Relaxed structures: Ga7P3As3Sb

In Ga7P3As3Sb, one Ga atom in 21 (site 5 of 7) was replaced by Al, In or Sn. All runs used one cell of 42 atoms, in which the atoms and the lattice relaxed.

Ga7P3As3Sb (R3m), relaxed in HSE06:
{"group": "R3m", "cell": {"a": 3.997, "c": 68.664}, "sites": [["As", "3a", 0, 0, 0.0332], ["As", "3a", 0, 0, 0.7477], ["As", "3a", 0, 0, 0.8946], ["Ga", "3a", 0, 0, 0.1471], ["Ga", "3a", 0, 0, 0.2853], ["Ga", "3a", 0, 0, 0.4265], ["Ga", "3a", 0, 0, 0.5734], ["Ga", "3a", 0, 0, 0.7119], ["Ga", "3a", 0, 0, 0.8588], ["Ga", "3a", 0, 0, 0.9973], ["P", "3a", 0, 0, 0.1814], ["P", "3a", 0, 0, 0.3199], ["P", "3a", 0, 0, 0.6079], ["Sb", "3a", 0, 0, 0.4649]]}

Ga7P3As3Sb (R3m), relaxed in HISS+SOC:
{"group": "R3m", "cell": {"a": 3.968, "c": 68.178}, "sites": [["As", "3a", 0, 0, 0.0332], ["As", "3a", 0, 0, 0.7477], ["As", "3a", 0, 0, 0.8946], ["Ga", "3a", 0, 0, 0.147], ["Ga", "3a", 0, 0, 0.2853], ["Ga", "3a", 0, 0, 0.4264], ["Ga", "3a", 0, 0, 0.5733], ["Ga", "3a", 0, 0, 0.7119], ["Ga", "3a", 0, 0, 0.8587], ["Ga", "3a", 0, 0, 0.9973], ["P", "3a", 0, 0, 0.1813], ["P", "3a", 0, 0, 0.3199], ["P", "3a", 0, 0, 0.6079], ["Sb", "3a", 0, 0, 0.4649]]}

Al substituting for Ga (site 5 of 7) in Ga7P3As3Sb (R3m), 1 in 21, relaxed in r2SCAN:
42
Lattice="-5.982 -3.4537 -0.0002 5.982 -3.4537 0.0001 1.9947 1.1516 22.8339" pbc="T T T"
Ga -1.994 -3.454 0.183
Ga 1.994 -3.454 0.183
Ga 0 0 0.183
P -3.988 -2.302 0.918
P 0 -2.302 0.918
P 3.988 -2.302 0.918
Ga -3.988 -2.302 3.286
Ga 0 -2.302 3.286
Ga 3.988 -2.302 3.286
P 0 -4.605 4.025
P -1.994 -1.151 4.025
P 1.994 -1.151 4.025
Ga 0 -4.607 6.387
Ga -1.992 -1.15 6.387
Ga 1.992 -1.15 6.387
As -1.994 -3.453 7.215
As 1.994 -3.453 7.215
As 0 0 7.223
Ga -1.994 -3.454 9.67
Ga 1.994 -3.454 9.67
Al 0 0 9.679
P -3.985 -2.301 10.405
P 0 -2.305 10.405
P 3.986 -2.301 10.405
Ga -3.985 -2.301 12.755
Ga 0 -2.305 12.755
Ga 3.986 -2.301 12.755
Sb 0 -4.606 13.821
Sb -1.992 -1.15 13.821
Sb 1.993 -1.15 13.821
Ga 0 -4.605 16.455
Ga -1.993 -1.151 16.455
Ga 1.994 -1.151 16.455
As -1.994 -3.453 17.284
As 1.995 -3.453 17.285
As 0 0 17.285
Ga -1.994 -3.454 19.737
Ga 1.994 -3.454 19.737
Ga 0 0 19.738
As -3.988 -2.302 20.562
As 0 -2.302 20.562
As 3.988 -2.302 20.562

Al substituting for Ga (site 5 of 7) in Ga7P3As3Sb (R3m), 1 in 21, relaxed in PBEsol (doubtful: it relaxed to a cell whose proportions differ from the given one's by over 8%):
42
Lattice="-5.9697 -3.4466 -0.0006 5.9703 -3.4476 0.0003 1.9915 1.1498 22.8138" pbc="T T T"
Ga -1.99 -3.447 0.198
Ga 1.99 -3.447 0.198
Ga 0 0 0.198
P -3.98 -2.298 0.919
P 0 -2.298 0.919
P 3.98 -2.298 0.92
Ga -3.98 -2.298 3.283
Ga 0 -2.298 3.283
Ga 3.98 -2.298 3.284
P 0.001 -4.596 4.013
P -1.99 -1.149 4.013
P 1.991 -1.149 4.014
Ga 0.001 -4.598 6.369
Ga -1.987 -1.147 6.369
Ga 1.989 -1.148 6.37
As -1.989 -3.446 7.199
As 1.991 -3.447 7.199
As 0.001 0 7.209
Ga -1.989 -3.447 9.648
Ga 1.991 -3.447 9.648
Al 0.001 0 9.662
P -3.974 -2.294 10.384
P 0.001 -2.304 10.384
P 3.975 -2.295 10.384
Ga -3.977 -2.296 12.726
Ga 0.001 -2.301 12.726
Ga 3.978 -2.297 12.726
Sb 0.002 -4.598 13.817
Sb -1.987 -1.147 13.817
Sb 1.989 -1.147 13.817
Ga 0.002 -4.596 16.453
Ga -1.988 -1.148 16.453
Ga 1.991 -1.148 16.453
As -1.988 -3.446 17.277
As 1.992 -3.446 17.277
As 0.001 0.001 17.278
Ga -1.989 -3.446 19.732
Ga 1.991 -3.447 19.732
Ga 0.001 0.001 19.732
As -3.979 -2.297 20.555
As 0.001 -2.297 20.555
As 3.981 -2.298 20.555

Al substituting for Ga (site 5 of 7) in Ga7P3As3Sb (R3m), 1 in 21, relaxed in HSE06:
42
Lattice="-5.9955 -3.4615 -0.0001 5.9955 -3.4614 0 1.9988 1.154 22.8863" pbc="T T T"
Ga -1.998 -3.461 0.185
Ga 1.999 -3.461 0.185
Ga 0 0 0.185
P -3.997 -2.308 0.921
P 0 -2.308 0.921
P 3.997 -2.308 0.921
Ga -3.997 -2.308 3.295
Ga 0 -2.308 3.295
Ga 3.997 -2.308 3.295
P 0 -4.615 4.034
P -1.998 -1.154 4.034
P 1.999 -1.154 4.034
Ga 0 -4.618 6.403
Ga -1.996 -1.152 6.403
Ga 1.996 -1.152 6.403
As -1.998 -3.461 7.232
As 1.999 -3.461 7.232
As 0 0 7.243
Ga -1.998 -3.461 9.694
Ga 1.999 -3.461 9.694
Al 0 0 9.704
P -3.997 -2.308 10.429
P 0 -2.307 10.429
P 3.997 -2.308 10.429
Ga -3.995 -2.307 12.786
Ga 0 -2.309 12.786
Ga 3.995 -2.307 12.786
Sb 0 -4.616 13.851
Sb -1.997 -1.153 13.851
Sb 1.998 -1.153 13.851
Ga 0 -4.615 16.49
Ga -1.998 -1.154 16.49
Ga 1.999 -1.154 16.49
As -1.998 -3.461 17.321
As 1.999 -3.461 17.321
As 0 0 17.321
Ga -1.998 -3.461 19.781
Ga 1.999 -3.461 19.781
Ga 0 0 19.781
As -3.997 -2.308 20.609
As 0 -2.308 20.609
As 3.997 -2.308 20.609

Al substituting for Ga (site 5 of 7) in Ga7P3As3Sb (R3m), 1 in 21, relaxed in HISS+SOC:
42
Lattice="-5.9542 -3.4377 -0.0001 5.9541 -3.4374 0.0001 1.9851 1.1461 22.7287" pbc="T T T"
Ga -1.985 -3.438 0.18
Ga 1.985 -3.437 0.181
Ga 0 0 0.18
P -3.97 -2.292 0.913
P 0 -2.292 0.913
P 3.969 -2.292 0.913
Ga -3.969 -2.292 3.271
Ga 0 -2.291 3.271
Ga 3.97 -2.292 3.271
P 0 -4.583 4.006
P -1.985 -1.146 4.006
P 1.985 -1.146 4.006
Ga 0 -4.585 6.359
Ga -1.983 -1.145 6.359
Ga 1.984 -1.145 6.359
As -1.985 -3.438 7.183
As 1.985 -3.437 7.183
As 0 0 7.188
Ga -1.985 -3.437 9.628
Ga 1.985 -3.437 9.628
Al 0 0 9.636
P -3.965 -2.289 10.36
P 0 -2.297 10.361
P 3.965 -2.289 10.361
Ga -3.967 -2.29 12.701
Ga 0 -2.295 12.701
Ga 3.967 -2.29 12.701
Sb 0 -4.585 13.757
Sb -1.983 -1.145 13.757
Sb 1.983 -1.145 13.757
Ga 0 -4.584 16.378
Ga -1.984 -1.146 16.378
Ga 1.985 -1.145 16.379
As -1.985 -3.438 17.202
As 1.985 -3.437 17.202
As 0 0 17.203
Ga -1.984 -3.437 19.644
Ga 1.985 -3.437 19.645
Ga 0 0 19.645
As -3.969 -2.292 20.465
As 0 -2.292 20.465
As 3.97 -2.291 20.465

In substituting for Ga (site 5 of 7) in Ga7P3As3Sb (R3m), 1 in 21, relaxed in r2SCAN:
42
Lattice="-6.0044 -3.4666 -0.0002 6.0043 -3.4665 0.0001 2.0021 1.1559 22.9083" pbc="T T T"
Ga -2.001 -3.468 0.176
Ga 2 -3.466 0.176
Ga 0.001 0.001 0.169
P -4.005 -2.312 0.904
P 0 -2.308 0.904
P 4.006 -2.313 0.904
Ga -4.006 -2.313 3.272
Ga 0 -2.307 3.273
Ga 4.006 -2.313 3.273
P 0 -4.612 4.006
P -2.01 -1.161 4.007
P 2.011 -1.161 4.006
Ga 0 -4.602 6.371
Ga -2.018 -1.165 6.371
Ga 2.019 -1.165 6.371
As 0.001 0 7.104
As -2.001 -3.466 7.237
As 2.002 -3.466 7.237
Ga -2.001 -3.466 9.711
Ga 2.002 -3.466 9.711
In 0 0 9.707
P 0 -2.435 10.494
P -3.895 -2.249 10.493
P 3.895 -2.249 10.494
Ga -3.98 -2.298 12.838
Ga 0 -2.336 12.838
Ga 3.981 -2.298 12.838
Sb 0 -4.64 13.895
Sb -1.986 -1.147 13.895
Sb 1.987 -1.146 13.895
Ga 0.001 -4.629 16.531
Ga -1.995 -1.152 16.531
Ga 1.996 -1.151 16.531
As -2.001 -3.466 17.348
As 2.002 -3.466 17.348
As 0 0 17.366
Ga -2.001 -3.467 19.804
Ga 2.002 -3.466 19.804
Ga 0 0 19.816
As -4.001 -2.31 20.623
As 0 -2.313 20.628
As 4.001 -2.31 20.628

In substituting for Ga (site 5 of 7) in Ga7P3As3Sb (R3m), 1 in 21, relaxed in PBEsol (doubtful: it relaxed to a cell whose proportions differ from the given one's by over 8%):
42
Lattice="-5.9929 -3.46 0.0001 5.9915 -3.4576 -0.0001 1.9972 1.1531 22.8844" pbc="T T T"
Ga -1.998 -3.46 0.193
Ga 1.996 -3.458 0.193
Ga 0.001 0.001 0.185
P -3.997 -2.308 0.906
P -0.001 -2.302 0.905
P 3.997 -2.308 0.905
Ga -3.999 -2.309 3.27
Ga -0.001 -2.301 3.27
Ga 3.998 -2.308 3.27
P -0.001 -4.601 3.994
P -2.007 -1.159 3.995
P 2.006 -1.158 3.994
Ga -0.001 -4.591 6.351
Ga -2.015 -1.163 6.352
Ga 2.015 -1.163 6.351
As 0 0 7.087
As -1.998 -3.459 7.22
As 1.997 -3.458 7.22
Ga -1.998 -3.459 9.685
Ga 1.997 -3.458 9.685
In 0 0 9.682
P -0.001 -2.428 10.469
P -3.89 -2.246 10.469
P 3.888 -2.244 10.469
Ga -3.97 -2.292 12.805
Ga 0.001 -2.333 12.805
Ga 3.972 -2.291 12.805
Sb -0.002 -4.632 13.89
Sb -1.981 -1.144 13.89
Sb 1.979 -1.143 13.89
Ga -0.001 -4.619 16.528
Ga -1.992 -1.15 16.528
Ga 1.991 -1.149 16.528
As -1.998 -3.46 17.339
As 1.996 -3.458 17.339
As -0.001 0 17.359
Ga -1.998 -3.46 19.797
Ga 1.996 -3.458 19.797
Ga -0.002 -0.001 19.811
As -3.994 -2.306 20.614
As -0.002 -2.309 20.619
As 3.991 -2.305 20.619

In substituting for Ga (site 5 of 7) in Ga7P3As3Sb (R3m), 1 in 21, relaxed in HSE06:
42
Lattice="-6.0178 -3.4744 -0.0001 6.0177 -3.4742 0 2.0062 1.1583 22.9603" pbc="T T T"
Ga -2.006 -3.475 0.178
Ga 2.005 -3.474 0.178
Ga 0.001 0.001 0.171
P -4.014 -2.317 0.907
P -0.001 -2.313 0.907
P 4.014 -2.318 0.907
Ga -4.015 -2.318 3.282
Ga 0 -2.312 3.282
Ga 4.015 -2.318 3.282
P 0 -4.622 4.016
P -2.014 -1.163 4.016
P 2.014 -1.163 4.016
Ga 0 -4.613 6.387
Ga -2.022 -1.168 6.387
Ga 2.022 -1.167 6.387
As 0 0 7.126
As -2.006 -3.474 7.254
As 2.006 -3.474 7.254
Ga -2.006 -3.474 9.735
Ga 2.006 -3.474 9.735
In 0 0 9.731
P 0 -2.435 10.516
P -3.909 -2.257 10.516
P 3.909 -2.257 10.516
Ga -3.99 -2.304 12.869
Ga 0 -2.341 12.869
Ga 3.99 -2.303 12.869
Sb 0 -4.65 13.925
Sb -1.991 -1.149 13.925
Sb 1.991 -1.149 13.925
Ga 0 -4.639 16.565
Ga -2 -1.155 16.565
Ga 2 -1.155 16.565
As -2.006 -3.474 17.385
As 2.006 -3.474 17.385
As 0 0 17.401
Ga -2.005 -3.474 19.848
Ga 2.006 -3.473 19.848
Ga 0 0 19.859
As -4.01 -2.315 20.67
As 0 -2.318 20.674
As 4.01 -2.315 20.674

In substituting for Ga (site 5 of 7) in Ga7P3As3Sb (R3m), 1 in 21, relaxed in HISS+SOC:
42
Lattice="-5.9749 -3.4496 -0.0002 5.9749 -3.4496 0.0001 1.9922 1.1502 22.7992" pbc="T T T"
Ga -1.992 -3.451 0.173
Ga 1.991 -3.449 0.174
Ga 0.001 0.001 0.168
P -3.985 -2.301 0.899
P -0.001 -2.297 0.899
P 3.986 -2.302 0.899
Ga -3.986 -2.301 3.258
Ga 0 -2.296 3.258
Ga 3.987 -2.302 3.258
P 0 -4.59 3.989
P -2 -1.155 3.99
P 2 -1.155 3.989
Ga 0 -4.581 6.344
Ga -2.007 -1.159 6.344
Ga 2.008 -1.159 6.344
As 0 0 7.078
As -1.991 -3.45 7.204
As 1.992 -3.45 7.204
Ga -1.991 -3.449 9.666
Ga 1.992 -3.449 9.666
In 0 0 9.663
P 0 -2.417 10.443
P -3.881 -2.241 10.443
P 3.882 -2.241 10.443
Ga -3.962 -2.287 12.78
Ga 0 -2.324 12.78
Ga 3.962 -2.288 12.78
Sb 0 -4.616 13.827
Sb -1.977 -1.142 13.827
Sb 1.978 -1.141 13.827
Ga 0.001 -4.606 16.45
Ga -1.986 -1.146 16.45
Ga 1.987 -1.146 16.45
As -1.991 -3.45 17.262
As 1.992 -3.449 17.263
As 0 0 17.278
Ga -1.991 -3.45 19.708
Ga 1.992 -3.449 19.708
Ga 0 0 19.718
As -3.981 -2.299 20.523
As 0 -2.301 20.527
As 3.982 -2.299 20.527

Sn substituting for Ga (site 5 of 7) in Ga7P3As3Sb (R3m), 1 in 21, relaxed in r2SCAN:
42
Lattice="-6.0321 -3.4827 -0.0016 6.0324 -3.483 0.0008 2.0152 1.1635 22.8603" pbc="T T T"
Ga -2.01 -3.484 0.188
Ga 2.01 -3.482 0.189
Ga 0.002 0.001 0.185
P -4.022 -2.322 0.902
P 0 -2.32 0.902
P 4.023 -2.323 0.903
Ga -4.022 -2.322 3.268
Ga 0.001 -2.319 3.269
Ga 4.025 -2.323 3.269
P 0.001 -4.638 3.991
P -2.014 -1.163 3.991
P 2.016 -1.163 3.992
Ga 0.002 -4.614 6.346
Ga -2.033 -1.174 6.346
Ga 2.037 -1.174 6.347
As 0.002 0.001 7.094
As -2.008 -3.482 7.2
As 2.013 -3.481 7.201
Ga -2.008 -3.482 9.654
Ga 2.013 -3.481 9.655
Sn -0.001 -0.001 9.732
P 0.004 -2.504 10.465
P -3.867 -2.232 10.46
P 3.866 -2.228 10.466
Ga -3.997 -2.308 12.813
Ga 0.002 -2.349 12.817
Ga 3.999 -2.307 12.817
Sb 0.002 -4.663 13.857
Sb -1.993 -1.151 13.855
Sb 1.996 -1.15 13.858
Ga 0.004 -4.649 16.51
Ga -2.001 -1.155 16.509
Ga 2.008 -1.155 16.511
As -2.007 -3.481 17.311
As 2.015 -3.481 17.312
As 0.003 0.002 17.331
Ga -2.006 -3.48 19.774
Ga 2.016 -3.48 19.775
Ga 0.004 0.002 19.788
As -4.015 -2.318 20.583
As 0.004 -2.322 20.587
As 4.024 -2.318 20.588

Sn substituting for Ga (site 5 of 7) in Ga7P3As3Sb (R3m), 1 in 21, relaxed in PBEsol (doubtful: it relaxed to a cell whose proportions differ from the given one's by over 8%):
42
Lattice="-6.0163 -3.4735 -0.0023 6.0168 -3.4744 0.0011 2.0119 1.1616 22.8172" pbc="T T T"
Ga -2.004 -3.475 0.194
Ga 2.006 -3.473 0.195
Ga 0.002 0.001 0.19
P -4.011 -2.316 0.9
P 0 -2.313 0.901
P 4.014 -2.317 0.902
Ga -4.011 -2.316 3.262
Ga 0.002 -2.313 3.263
Ga 4.015 -2.317 3.264
P 0.002 -4.626 3.978
P -2.008 -1.159 3.978
P 2.011 -1.16 3.979
Ga 0.004 -4.601 6.329
Ga -2.028 -1.171 6.328
Ga 2.034 -1.171 6.33
As 0.003 0.002 7.072
As -2.002 -3.472 7.183
As 2.009 -3.472 7.184
Ga -2.002 -3.473 9.632
Ga 2.008 -3.472 9.633
Sn -0.003 -0.002 9.706
P 0.006 -2.492 10.445
P -3.864 -2.231 10.437
P 3.862 -2.223 10.446
Ga -3.988 -2.302 12.784
Ga 0.003 -2.341 12.791
Ga 3.991 -2.301 12.792
Sb 0.003 -4.65 13.835
Sb -1.988 -1.148 13.832
Sb 1.991 -1.146 13.836
Ga 0.006 -4.636 16.479
Ga -1.994 -1.151 16.477
Ga 2.005 -1.151 16.48
As -2 -3.471 17.28
As 2.011 -3.471 17.281
As 0.005 0.003 17.301
Ga -1.998 -3.47 19.739
Ga 2.012 -3.47 19.74
Ga 0.005 0.003 19.755
As -4.003 -2.311 20.548
As 0.006 -2.315 20.553
As 4.015 -2.311 20.554
